Relaxed structures: LaGdV2O6

Hydrostatic pressure was applied to LaGdV2O6. The atoms and the lattice relaxed at each pressure.

LaGdV2O6 (P4/mmm), at 4 GPa, spin-polarized, not the ground state, relaxed in PBE:
{"group": "P4/mmm", "cell": {"a": 3.836, "c": 7.669}, "sites": [["Gd", "1b", 0, 0, 0.5], ["La", "1a", 0, 0, 0], ["O", "1c", 0.5, 0.5, 0], ["O", "1d", 0.5, 0.5, 0.5], ["O", "4i", 0, 0.5, 0.2533], ["V", "2h", 0.5, 0.5, 0.2533]]}
